Relaxed structures: ZrNb2N3

In ZrNb2N3, every Zr atom was replaced by Ti or Hf. Each began in the structure of ZrNb2N3, and the atoms and the lattice relaxed within its symmetry.

ZrNb2N3 (P-3m1), unstable to distortion according to a learned potential, relaxed in PBEsol (GPAW):
{"group": "P-3m1", "cell": {"a": 3.125, "c": 7.683}, "sites": [["N", "1b", 0, 0, 0.5], ["N", "2d", "1/3", "2/3", 0.1739], ["Nb", "2d", "1/3", "2/3", 0.6636], ["Zr", "1a", 0, 0, 0]]}

TiNb2N3 (P-3m1), held on the lattice of ZrNb2N3, relaxed in PBEsol (GPAW):
{"group": "P-3m1", "cell": {"a": 3.125, "c": 7.682}, "sites": [["N", "1b", 0, 0, 0.5], ["N", "2d", "1/3", "2/3", 0.1583], ["Nb", "2d", "1/3", "2/3", 0.6711], ["Ti", "1a", 0, 0, 0]]}
